Relaxed structures: Sc2GaAl3N6

In Sc2GaAl3N6, one Al atom in 12 (site 3 of 3) was replaced by Co, In or Pb. All runs used one cell of 48 atoms, in which the atoms and the lattice relaxed.

Sc2GaAl3N6 (P4mm), relaxed in r2SCAN:
{"group": "P4mm", "cell": {"a": 3.021, "c": 12.652}, "sites": [["Al", "1a", 0, 0, 0.5031], ["Al", "1b", 0.5, 0.5, 0.6595], ["Al", "1b", 0.5, 0.5, 0.9987], ["Ga", "1b", 0.5, 0.5, 0.3438], ["N", "1a", 0, 0, 0.3469], ["N", "1a", 0, 0, 0.6558], ["N", "1a", 0, 0, 0.9984], ["N", "1b", 0.5, 0.5, 0.1646], ["N", "1b", 0.5, 0.5, 0.5039], ["N", "1b", 0.5, 0.5, 0.8272], ["Sc", "1a", 0, 0, 0.1706], ["Sc", "1a", 0, 0, 0.8275]]}

Sc2GaAl3N6 (P4mm), relaxed in PBEsol:
{"group": "P4mm", "cell": {"a": 3.014, "c": 12.64}, "sites": [["Al", "1a", 0, 0, 0.6604], ["Al", "1a", 0, 0, 0.9985], ["Al", "1b", 0.5, 0.5, 0.5029], ["Ga", "1a", 0, 0, 0.3427], ["N", "1a", 0, 0, 0.1644], ["N", "1a", 0, 0, 0.5038], ["N", "1a", 0, 0, 0.8278], ["N", "1b", 0.5, 0.5, 0.3461], ["N", "1b", 0.5, 0.5, 0.6566], ["N", "1b", 0.5, 0.5, 0.9985], ["Sc", "1b", 0.5, 0.5, 0.1705], ["Sc", "1b", 0.5, 0.5, 0.8279]]}

Sc2GaAl3N6 (P4mm), relaxed in r2SCAN+rVV10:
{"group": "P4mm", "cell": {"a": 3.017, "c": 12.632}, "sites": [["Al", "1a", 0, 0, 0.5029], ["Al", "1b", 0.5, 0.5, 0.6596], ["Al", "1b", 0.5, 0.5, 0.9987], ["Ga", "1b", 0.5, 0.5, 0.3434], ["N", "1a", 0, 0, 0.3467], ["N", "1a", 0, 0, 0.6559], ["N", "1a", 0, 0, 0.9985], ["N", "1b", 0.5, 0.5, 0.1648], ["N", "1b", 0.5, 0.5, 0.5038], ["N", "1b", 0.5, 0.5, 0.8274], ["Sc", "1a", 0, 0, 0.1708], ["Sc", "1a", 0, 0, 0.8276]]}

Sc2GaAl3N6 (P4mm), relaxed in HSE12+SOC:
{"group": "P4mm", "cell": {"a": 3.009, "c": 12.601}, "sites": [["Al", "1a", 0, 0, 0.6592], ["Al", "1a", 0, 0, 0.9986], ["Al", "1b", 0.5, 0.5, 0.5029], ["Ga", "1a", 0, 0, 0.3438], ["N", "1a", 0, 0, 0.1654], ["N", "1a", 0, 0, 0.5038], ["N", "1a", 0, 0, 0.8274], ["N", "1b", 0.5, 0.5, 0.3466], ["N", "1b", 0.5, 0.5, 0.6559], ["N", "1b", 0.5, 0.5, 0.9984], ["Sc", "1b", 0.5, 0.5, 0.1704], ["Sc", "1b", 0.5, 0.5, 0.8274]]}

Sc2GaAl3N6 (P4mm), relaxed in HSE06:
{"group": "P4mm", "cell": {"a": 3.014, "c": 12.625}, "sites": [["Al", "1a", 0, 0, 0.6594], ["Al", "1a", 0, 0, 0.9986], ["Al", "1b", 0.5, 0.5, 0.503], ["Ga", "1a", 0, 0, 0.3438], ["N", "1a", 0, 0, 0.1651], ["N", "1a", 0, 0, 0.5039], ["N", "1a", 0, 0, 0.8274], ["N", "1b", 0.5, 0.5, 0.3466], ["N", "1b", 0.5, 0.5, 0.656], ["N", "1b", 0.5, 0.5, 0.9984], ["Sc", "1b", 0.5, 0.5, 0.1703], ["Sc", "1b", 0.5, 0.5, 0.8275]]}

Co substituting for Al (site 3 of 3) in Sc2GaAl3N6 (P4mm), 1 in 12, relaxed in r2SCAN:
{"group": "I4mm", "cell": {"a": 6.035, "c": 25.292}, "sites": [["Al", "2a", 0, 0, 0.001], ["Al", "2a", 0, 0, 0.5015], ["Al", "2a", 0, 0, 0.6696], ["Al", "4b", 0, 0.5, 0.0011], ["Al", "4b", 0, 0.5, 0.1706], ["Al", "8c", 0.2469, 0.2469, 0.2483], ["Co", "2a", 0, 0, 0.1676], ["Ga", "2a", 0, 0, 0.3304], ["Ga", "2a", 0, 0, 0.8272], ["Ga", "4b", 0, 0.5, 0.328], ["N", "2a", 0, 0, 0.0821], ["N", "2a", 0, 0, 0.247], ["N", "2a", 0, 0, 0.4157], ["N", "2a", 0, 0, 0.5877], ["N", "2a", 0, 0, 0.7469], ["N", "2a", 0, 0, 0.9179], ["N", "4b", 0, 0.5, 0.087], ["N", "4b", 0, 0.5, 0.2481], ["N", "4b", 0, 0.5, 0.4177], ["N", "8c", 0.2476, 0.2476, 0.5009], ["N", "8c", 0.2487, 0.2487, 0.1724], ["N", "8c", 0.2498, 0.2498, 0.3264], ["Sc", "8c", 0.2483, 0.2483, 0.0871], ["Sc", "8c", 0.2497, 0.2497, 0.915]]}

Co substituting for Al (site 3 of 3) in Sc2GaAl3N6 (P4mm), 1 in 12, relaxed in PBEsol:
{"group": "I4mm", "cell": {"a": 6.018, "c": 25.254}, "sites": [["Al", "2a", 0, 0, 0.0011], ["Al", "2a", 0, 0, 0.5019], ["Al", "2a", 0, 0, 0.6689], ["Al", "4b", 0, 0.5, 0.0014], ["Al", "4b", 0, 0.5, 0.1702], ["Al", "8c", 0.2465, 0.2465, 0.2483], ["Co", "2a", 0, 0, 0.1662], ["Ga", "2a", 0, 0, 0.3311], ["Ga", "2a", 0, 0, 0.828], ["Ga", "4b", 0, 0.5, 0.3286], ["N", "2a", 0, 0, 0.082], ["N", "2a", 0, 0, 0.2461], ["N", "2a", 0, 0, 0.416], ["N", "2a", 0, 0, 0.5873], ["N", "2a", 0, 0, 0.7467], ["N", "2a", 0, 0, 0.9173], ["N", "4b", 0, 0.5, 0.0868], ["N", "4b", 0, 0.5, 0.2482], ["N", "4b", 0, 0.5, 0.4177], ["N", "8c", 0.2478, 0.2478, 0.1721], ["N", "8c", 0.2481, 0.2481, 0.5009], ["N", "8c", 0.2493, 0.2493, 0.3266], ["Sc", "8c", 0.2477, 0.2477, 0.0872], ["Sc", "8c", 0.2498, 0.2498, 0.9152]]}

Co substituting for Al (site 3 of 3) in Sc2GaAl3N6 (P4mm), 1 in 12, relaxed in r2SCAN+rVV10:
{"group": "I4mm", "cell": {"a": 6.025, "c": 25.249}, "sites": [["Al", "2a", 0, 0, 0.001], ["Al", "2a", 0, 0, 0.5015], ["Al", "2a", 0, 0, 0.6696], ["Al", "4b", 0, 0.5, 0.0011], ["Al", "4b", 0, 0.5, 0.1705], ["Al", "8c", 0.247, 0.247, 0.2483], ["Co", "2a", 0, 0, 0.1675], ["Ga", "2a", 0, 0, 0.3304], ["Ga", "2a", 0, 0, 0.8275], ["Ga", "4b", 0, 0.5, 0.3282], ["N", "2a", 0, 0, 0.0822], ["N", "2a", 0, 0, 0.247], ["N", "2a", 0, 0, 0.4158], ["N", "2a", 0, 0, 0.5876], ["N", "2a", 0, 0, 0.747], ["N", "2a", 0, 0, 0.9177], ["N", "4b", 0, 0.5, 0.0869], ["N", "4b", 0, 0.5, 0.2482], ["N", "4b", 0, 0.5, 0.4176], ["N", "8c", 0.2478, 0.2478, 0.5008], ["N", "8c", 0.2486, 0.2486, 0.1724], ["N", "8c", 0.2497, 0.2497, 0.3264], ["Sc", "8c", 0.2483, 0.2483, 0.0871], ["Sc", "8c", 0.2498, 0.2498, 0.915]]}

Co substituting for Al (site 3 of 3) in Sc2GaAl3N6 (P4mm), 1 in 12, relaxed in HSE12+SOC:
{"group": "I4mm", "cell": {"a": 6.011, "c": 25.195}, "sites": [["Al", "2a", 0, 0, 0.001], ["Al", "2a", 0, 0, 0.5009], ["Al", "2a", 0, 0, 0.6699], ["Al", "4b", 0, 0.5, 0.0011], ["Al", "4b", 0, 0.5, 0.1707], ["Al", "8c", 0.2474, 0.2474, 0.2483], ["Co", "2a", 0, 0, 0.1687], ["Ga", "2a", 0, 0, 0.3297], ["Ga", "2a", 0, 0, 0.8271], ["Ga", "4b", 0, 0.5, 0.328], ["N", "2a", 0, 0, 0.0832], ["N", "2a", 0, 0, 0.2471], ["N", "2a", 0, 0, 0.416], ["N", "2a", 0, 0, 0.5882], ["N", "2a", 0, 0, 0.7471], ["N", "2a", 0, 0, 0.9177], ["N", "4b", 0, 0.5, 0.0866], ["N", "4b", 0, 0.5, 0.2482], ["N", "4b", 0, 0.5, 0.4172], ["N", "8c", 0.2474, 0.2474, 0.1723], ["N", "8c", 0.248, 0.248, 0.5009], ["N", "8c", 0.2498, 0.2498, 0.3266], ["Sc", "8c", 0.2488, 0.2488, 0.0869], ["Sc", "8c", 0.2497, 0.2497, 0.915]]}

Co substituting for Al (site 3 of 3) in Sc2GaAl3N6 (P4mm), 1 in 12, relaxed in HSE06:
{"group": "I4mm", "cell": {"a": 6.02, "c": 25.242}, "sites": [["Al", "2a", 0, 0, 0.0011], ["Al", "2a", 0, 0, 0.5011], ["Al", "2a", 0, 0, 0.6698], ["Al", "4b", 0, 0.5, 0.0011], ["Al", "4b", 0, 0.5, 0.1706], ["Al", "8c", 0.2472, 0.2472, 0.2483], ["Co", "2a", 0, 0, 0.1684], ["Ga", "2a", 0, 0, 0.3299], ["Ga", "2a", 0, 0, 0.8272], ["Ga", "4b", 0, 0.5, 0.328], ["N", "2a", 0, 0, 0.0829], ["N", "2a", 0, 0, 0.2469], ["N", "2a", 0, 0, 0.416], ["N", "2a", 0, 0, 0.5881], ["N", "2a", 0, 0, 0.747], ["N", "2a", 0, 0, 0.9178], ["N", "4b", 0, 0.5, 0.0867], ["N", "4b", 0, 0.5, 0.2481], ["N", "4b", 0, 0.5, 0.4174], ["N", "8c", 0.2475, 0.2475, 0.1722], ["N", "8c", 0.2479, 0.2479, 0.5009], ["N", "8c", 0.2497, 0.2497, 0.3265], ["Sc", "8c", 0.2486, 0.2486, 0.087], ["Sc", "8c", 0.2497, 0.2497, 0.9151]]}

In substituting for Al (site 3 of 3) in Sc2GaAl3N6 (P4mm), 1 in 12, relaxed in r2SCAN:
{"group": "I4mm", "cell": {"a": 6.076, "c": 25.488}, "sites": [["Al", "2a", 0, 0, 0.5004], ["Al", "2a", 0, 0, 0.6723], ["Al", "2a", 0, 0, 0.9997], ["Al", "4b", 0, 0.5, 0.1707], ["Al", "4b", 0, 0.5, 0.4987], ["Al", "8c", 0.2474, 0.2474, 0.7499], ["Ga", "2a", 0, 0, 0.3306], ["Ga", "2a", 0, 0, 0.8293], ["Ga", "4b", 0, 0.5, 0.3284], ["In", "2a", 0, 0, 0.168], ["N", "2a", 0, 0, 0.0786], ["N", "2a", 0, 0, 0.2532], ["N", "2a", 0, 0, 0.4155], ["N", "2a", 0, 0, 0.5821], ["N", "2a", 0, 0, 0.7501], ["N", "2a", 0, 0, 0.9187], ["N", "4b", 0, 0.5, 0.0878], ["N", "4b", 0, 0.5, 0.2486], ["N", "4b", 0, 0.5, 0.4181], ["N", "8c", 0.2379, 0.2379, 0.6726], ["N", "8c", 0.2477, 0.2477, 0.8275], ["N", "8c", 0.2478, 0.2478, 0.4999], ["Sc", "8c", 0.2479, 0.2479, 0.5847], ["Sc", "8c", 0.2497, 0.2497, 0.9145]]}

In substituting for Al (site 3 of 3) in Sc2GaAl3N6 (P4mm), 1 in 12, relaxed in PBEsol:
{"group": "I4mm", "cell": {"a": 6.061, "c": 25.445}, "sites": [["Al", "2a", 0, 0, 0.5002], ["Al", "2a", 0, 0, 0.6713], ["Al", "2a", 0, 0, 0.9995], ["Al", "4b", 0, 0.5, 0.1703], ["Al", "4b", 0, 0.5, 0.4992], ["Al", "8c", 0.2474, 0.2474, 0.75], ["Ga", "2a", 0, 0, 0.3311], ["Ga", "2a", 0, 0, 0.8298], ["Ga", "4b", 0, 0.5, 0.329], ["In", "2a", 0, 0, 0.1677], ["N", "2a", 0, 0, 0.0784], ["N", "2a", 0, 0, 0.2532], ["N", "2a", 0, 0, 0.4161], ["N", "2a", 0, 0, 0.5825], ["N", "2a", 0, 0, 0.7501], ["N", "2a", 0, 0, 0.9187], ["N", "4b", 0, 0.5, 0.0872], ["N", "4b", 0, 0.5, 0.2486], ["N", "4b", 0, 0.5, 0.4181], ["N", "8c", 0.2379, 0.2379, 0.6722], ["N", "8c", 0.2478, 0.2478, 0.5], ["N", "8c", 0.2479, 0.2479, 0.8279], ["Sc", "8c", 0.2482, 0.2482, 0.5846], ["Sc", "8c", 0.2498, 0.2498, 0.9147]]}

In substituting for Al (site 3 of 3) in Sc2GaAl3N6 (P4mm), 1 in 12, relaxed in r2SCAN+rVV10:
{"group": "I4mm", "cell": {"a": 6.066, "c": 25.44}, "sites": [["Al", "2a", 0, 0, 0.5003], ["Al", "2a", 0, 0, 0.6721], ["Al", "2a", 0, 0, 0.9996], ["Al", "4b", 0, 0.5, 0.1707], ["Al", "4b", 0, 0.5, 0.4989], ["Al", "8c", 0.2474, 0.2474, 0.75], ["Ga", "2a", 0, 0, 0.3307], ["Ga", "2a", 0, 0, 0.8295], ["Ga", "4b", 0, 0.5, 0.3286], ["In", "2a", 0, 0, 0.168], ["N", "2a", 0, 0, 0.0786], ["N", "2a", 0, 0, 0.2531], ["N", "2a", 0, 0, 0.4157], ["N", "2a", 0, 0, 0.5822], ["N", "2a", 0, 0, 0.7502], ["N", "2a", 0, 0, 0.9186], ["N", "4b", 0, 0.5, 0.0876], ["N", "4b", 0, 0.5, 0.2487], ["N", "4b", 0, 0.5, 0.4179], ["N", "8c", 0.2379, 0.2379, 0.6725], ["N", "8c", 0.2478, 0.2478, 0.8276], ["N", "8c", 0.2479, 0.2479, 0.4999], ["Sc", "8c", 0.248, 0.248, 0.5847], ["Sc", "8c", 0.2497, 0.2497, 0.9145]]}

In substituting for Al (site 3 of 3) in Sc2GaAl3N6 (P4mm), 1 in 12, relaxed in HSE12+SOC:
{"group": "I4mm", "cell": {"a": 6.052, "c": 25.37}, "sites": [["Al", "2a", 0, 0, 0.5004], ["Al", "2a", 0, 0, 0.6721], ["Al", "2a", 0, 0, 0.9997], ["Al", "4b", 0, 0.5, 0.1709], ["Al", "4b", 0, 0.5, 0.499], ["Al", "8c", 0.2473, 0.2473, 0.75], ["Ga", "2a", 0, 0, 0.3305], ["Ga", "2a", 0, 0, 0.8293], ["Ga", "4b", 0, 0.5, 0.3284], ["In", "2a", 0, 0, 0.1683], ["N", "2a", 0, 0, 0.0791], ["N", "2a", 0, 0, 0.2531], ["N", "2a", 0, 0, 0.4155], ["N", "2a", 0, 0, 0.5824], ["N", "2a", 0, 0, 0.7501], ["N", "2a", 0, 0, 0.9183], ["N", "4b", 0, 0.5, 0.0872], ["N", "4b", 0, 0.5, 0.2486], ["N", "4b", 0, 0.5, 0.4176], ["N", "8c", 0.2382, 0.2382, 0.6725], ["N", "8c", 0.2478, 0.2478, 0.8276], ["N", "8c", 0.248, 0.248, 0.4999], ["Sc", "8c", 0.2479, 0.2479, 0.5847], ["Sc", "8c", 0.2498, 0.2498, 0.9147]]}

In substituting for Al (site 3 of 3) in Sc2GaAl3N6 (P4mm), 1 in 12, relaxed in HSE06:
{"group": "I4mm", "cell": {"a": 6.062, "c": 25.419}, "sites": [["Al", "2a", 0, 0, 0.5004], ["Al", "2a", 0, 0, 0.6721], ["Al", "2a", 0, 0, 0.9997], ["Al", "4b", 0, 0.5, 0.1708], ["Al", "4b", 0, 0.5, 0.499], ["Al", "8c", 0.2473, 0.2473, 0.7499], ["Ga", "2a", 0, 0, 0.3306], ["Ga", "2a", 0, 0, 0.8293], ["Ga", "4b", 0, 0.5, 0.3285], ["In", "2a", 0, 0, 0.1683], ["N", "2a", 0, 0, 0.079], ["N", "2a", 0, 0, 0.2531], ["N", "2a", 0, 0, 0.4156], ["N", "2a", 0, 0, 0.5824], ["N", "2a", 0, 0, 0.7501], ["N", "2a", 0, 0, 0.9185], ["N", "4b", 0, 0.5, 0.0872], ["N", "4b", 0, 0.5, 0.2486], ["N", "4b", 0, 0.5, 0.4177], ["N", "8c", 0.2381, 0.2381, 0.6724], ["N", "8c", 0.2478, 0.2478, 0.8276], ["N", "8c", 0.2479, 0.2479, 0.5], ["Sc", "8c", 0.2479, 0.2479, 0.5847], ["Sc", "8c", 0.2498, 0.2498, 0.9147]]}

Pb substituting for Al (site 3 of 3) in Sc2GaAl3N6 (P4mm), 1 in 12, relaxed in r2SCAN:
{"group": "I4mm", "cell": {"a": 6.094, "c": 25.68}, "sites": [["Al", "2a", 0, 0, 0.4997], ["Al", "2a", 0, 0, 0.6737], ["Al", "2a", 0, 0, 0.998], ["Al", "4b", 0, 0.5, 0.1711], ["Al", "4b", 0, 0.5, 0.4964], ["Al", "8c", 0.2454, 0.2454, 0.7511], ["Ga", "2a", 0, 0, 0.332], ["Ga", "2a", 0, 0, 0.8305], ["Ga", "4b", 0, 0.5, 0.3286], ["N", "2a", 0, 0, 0.0743], ["N", "2a", 0, 0, 0.2547], ["N", "2a", 0, 0, 0.4147], ["N", "2a", 0, 0, 0.5799], ["N", "2a", 0, 0, 0.7516], ["N", "2a", 0, 0, 0.9186], ["N", "4b", 0, 0.5, 0.0902], ["N", "4b", 0, 0.5, 0.2491], ["N", "4b", 0, 0.5, 0.4179], ["N", "8c", 0.2324, 0.2324, 0.6737], ["N", "8c", 0.2467, 0.2467, 0.4992], ["N", "8c", 0.2474, 0.2474, 0.8278], ["Pb", "2a", 0, 0, 0.1677], ["Sc", "8c", 0.2471, 0.2471, 0.5835], ["Sc", "8c", 0.2499, 0.2499, 0.9142]]}

Pb substituting for Al (site 3 of 3) in Sc2GaAl3N6 (P4mm), 1 in 12, relaxed in PBEsol:
{"group": "I4mm", "cell": {"a": 6.081, "c": 25.601}, "sites": [["Al", "2a", 0, 0, 0.4994], ["Al", "2a", 0, 0, 0.6717], ["Al", "2a", 0, 0, 0.998], ["Al", "4b", 0, 0.5, 0.1705], ["Al", "4b", 0, 0.5, 0.4976], ["Al", "8c", 0.2452, 0.2452, 0.751], ["Ga", "2a", 0, 0, 0.3326], ["Ga", "2a", 0, 0, 0.8311], ["Ga", "4b", 0, 0.5, 0.3294], ["N", "2a", 0, 0, 0.0748], ["N", "2a", 0, 0, 0.2547], ["N", "2a", 0, 0, 0.4157], ["N", "2a", 0, 0, 0.5809], ["N", "2a", 0, 0, 0.7513], ["N", "2a", 0, 0, 0.9187], ["N", "4b", 0, 0.5, 0.0888], ["N", "4b", 0, 0.5, 0.249], ["N", "4b", 0, 0.5, 0.4181], ["N", "8c", 0.2326, 0.2326, 0.6729], ["N", "8c", 0.2469, 0.2469, 0.4994], ["N", "8c", 0.2477, 0.2477, 0.8282], ["Pb", "2a", 0, 0, 0.1675], ["Sc", "8c", 0.2474, 0.2474, 0.5833], ["Sc", "8c", 0.2499, 0.2499, 0.9145]]}

Pb substituting for Al (site 3 of 3) in Sc2GaAl3N6 (P4mm), 1 in 12, relaxed in r2SCAN+rVV10:
{"group": "I4mm", "cell": {"a": 6.084, "c": 25.616}, "sites": [["Al", "2a", 0, 0, 0.4996], ["Al", "2a", 0, 0, 0.6732], ["Al", "2a", 0, 0, 0.998], ["Al", "4b", 0, 0.5, 0.171], ["Al", "4b", 0, 0.5, 0.4968], ["Al", "8c", 0.2453, 0.2453, 0.7511], ["Ga", "2a", 0, 0, 0.3321], ["Ga", "2a", 0, 0, 0.8307], ["Ga", "4b", 0, 0.5, 0.3289], ["N", "2a", 0, 0, 0.0744], ["N", "2a", 0, 0, 0.2547], ["N", "2a", 0, 0, 0.4149], ["N", "2a", 0, 0, 0.5802], ["N", "2a", 0, 0, 0.7516], ["N", "2a", 0, 0, 0.9185], ["N", "4b", 0, 0.5, 0.0898], ["N", "4b", 0, 0.5, 0.2491], ["N", "4b", 0, 0.5, 0.4178], ["N", "8c", 0.2324, 0.2324, 0.6735], ["N", "8c", 0.2467, 0.2467, 0.4992], ["N", "8c", 0.2476, 0.2476, 0.8279], ["Pb", "2a", 0, 0, 0.1676], ["Sc", "8c", 0.2472, 0.2472, 0.5835], ["Sc", "8c", 0.2499, 0.2499, 0.9142]]}

Pb substituting for Al (site 3 of 3) in Sc2GaAl3N6 (P4mm), 1 in 12, relaxed in HSE06:
{"group": "I4mm", "cell": {"a": 6.081, "c": 25.577}, "sites": [["Al", "2a", 0, 0, 0.4998], ["Al", "2a", 0, 0, 0.6729], ["Al", "2a", 0, 0, 0.9982], ["Al", "4b", 0, 0.5, 0.1709], ["Al", "4b", 0, 0.5, 0.4972], ["Al", "8c", 0.245, 0.245, 0.7511], ["Ga", "2a", 0, 0, 0.3321], ["Ga", "2a", 0, 0, 0.8306], ["Ga", "4b", 0, 0.5, 0.3288], ["N", "2a", 0, 0, 0.0753], ["N", "2a", 0, 0, 0.2546], ["N", "2a", 0, 0, 0.4149], ["N", "2a", 0, 0, 0.5806], ["N", "2a", 0, 0, 0.7514], ["N", "2a", 0, 0, 0.9184], ["N", "4b", 0, 0.5, 0.089], ["N", "4b", 0, 0.5, 0.2489], ["N", "4b", 0, 0.5, 0.4176], ["N", "8c", 0.2332, 0.2332, 0.6732], ["N", "8c", 0.2469, 0.2469, 0.4993], ["N", "8c", 0.2475, 0.2475, 0.8279], ["Pb", "2a", 0, 0, 0.1682], ["Sc", "8c", 0.2472, 0.2472, 0.5835], ["Sc", "8c", 0.2499, 0.2499, 0.9145]]}
